Relaxed structures: Cu2SiSe3

Biaxial strain was applied to Cu2SiSe3 in the (100) plane. Positive strain is tensile. The atoms and the rest of the lattice relaxed, so that the only stress is the imposed one.

Cu2SiSe3 (Cc), +1.5% biaxial strain in the (100) plane, relaxed in r2SCAN (VASP):
{"group": "Cc", "cell": {"a": 6.633, "b": 11.907, "c": 6.78, "beta": 108.92}, "sites": [["Cu", "4a", 0.0026, 0.0869, 0.0002], ["Cu", "4a", 0.4939, 0.2457, 0.9988], ["Se", "4a", 0.11, 0.259, 0.8739], ["Se", "4a", 0.1102, 0.4216, 0.3546], ["Se", "4a", 0.1144, 0.0844, 0.3762], ["Si", "4a", 0.4743, 0.0846, 0.4757]]}

Cu2SiSe3 (Cc), +1.5% biaxial strain in the (100) plane, relaxed in PBEsol (VASP):
{"group": "Cc", "cell": {"a": 6.592, "b": 11.819, "c": 6.761, "beta": 109.18}, "sites": [["Cu", "4a", 0.0036, 0.086, 0.002], ["Cu", "4a", 0.4931, 0.2447, 0.9979], ["Se", "4a", 0.1102, 0.085, 0.3753], ["Se", "4a", 0.1103, 0.2562, 0.8713], ["Se", "4a", 0.1131, 0.4203, 0.357], ["Si", "4a", 0.4751, 0.0852, 0.4759]]}

Cu2SiSe3 (Cc), +3% biaxial strain in the (100) plane, relaxed in r2SCAN (VASP):
{"group": "Cc", "cell": {"a": 6.591, "b": 12.083, "c": 6.88, "beta": 109.35}, "sites": [["Cu", "4a", 0.0043, 0.0869, 0.0019], ["Cu", "4a", 0.4961, 0.2468, 0.9999], ["Se", "4a", 0.108, 0.2594, 0.8738], ["Se", "4a", 0.1085, 0.4216, 0.3535], ["Se", "4a", 0.1126, 0.0838, 0.3752], ["Si", "4a", 0.476, 0.0843, 0.4751]]}

Cu2SiSe3 (Cc), +3% biaxial strain in the (100) plane, relaxed in PBEsol (VASP):
{"group": "Cc", "cell": {"a": 6.547, "b": 11.994, "c": 6.861, "beta": 109.68}, "sites": [["Cu", "4a", 0.0043, 0.2544, 0.501], ["Cu", "4a", 0.4947, 0.4141, 0.4968], ["Se", "4a", 0.3888, 0.0799, 0.1437], ["Se", "4a", 0.3918, 0.4155, 0.1258], ["Se", "4a", 0.3919, 0.2436, 0.629], ["Si", "4a", 0.023, 0.415, 0.0243]]}

Cu2SiSe3 (Cc), +4.5% biaxial strain in the (100) plane, relaxed in r2SCAN (VASP):
{"group": "Cc", "cell": {"a": 6.553, "b": 12.259, "c": 6.98, "beta": 109.77}, "sites": [["Cu", "4a", 0.0015, 0.2517, 0.4981], ["Cu", "4a", 0.4955, 0.4131, 0.497], ["Se", "4a", 0.3889, 0.4168, 0.1261], ["Se", "4a", 0.3933, 0.0784, 0.1478], ["Se", "4a", 0.3933, 0.24, 0.6259], ["Si", "4a", 0.0222, 0.416, 0.0257]]}

Cu2SiSe3 (Cc), +4.5% biaxial strain in the (100) plane, relaxed in PBEsol (VASP):
{"group": "Cc", "cell": {"a": 6.506, "b": 12.168, "c": 6.961, "beta": 110.15}, "sites": [["Cu", "4a", 0.0024, 0.2536, 0.5], ["Cu", "4a", 0.4935, 0.4144, 0.4956], ["Se", "4a", 0.3905, 0.08, 0.1443], ["Se", "4a", 0.3933, 0.4159, 0.127], ["Se", "4a", 0.394, 0.2433, 0.6292], ["Si", "4a", 0.0209, 0.4151, 0.0245]]}

Cu2SiSe3 (Cc), +4.5% biaxial strain in the (100) plane, other dimensions held, relaxed in r2SCAN (VASP):
{"group": "Cc", "cell": {"a": 6.709, "b": 12.259, "c": 6.98, "beta": 109.23}, "sites": [["Cu", "4a", 0.004, 0.0862, 0.0012], ["Cu", "4a", 0.4938, 0.2491, 0.0014], ["Se", "4a", 0.1076, 0.4221, 0.3526], ["Se", "4a", 0.1079, 0.2603, 0.8749], ["Se", "4a", 0.1161, 0.0837, 0.3748], ["Si", "4a", 0.4761, 0.0842, 0.4744]]}

Cu2SiSe3 (Cc), +4.5% biaxial strain in the (100) plane, other dimensions held, relaxed in PBEsol (VASP):
{"group": "Cc", "cell": {"a": 6.672, "b": 12.168, "c": 6.961, "beta": 109.47}, "sites": [["Cu", "4a", 0.0072, 0.2524, 0.5006], ["Cu", "4a", 0.496, 0.4147, 0.4983], ["Se", "4a", 0.3879, 0.4156, 0.1263], ["Se", "4a", 0.3893, 0.0799, 0.1432], ["Se", "4a", 0.3918, 0.2429, 0.6282], ["Si", "4a", 0.0225, 0.415, 0.024]]}
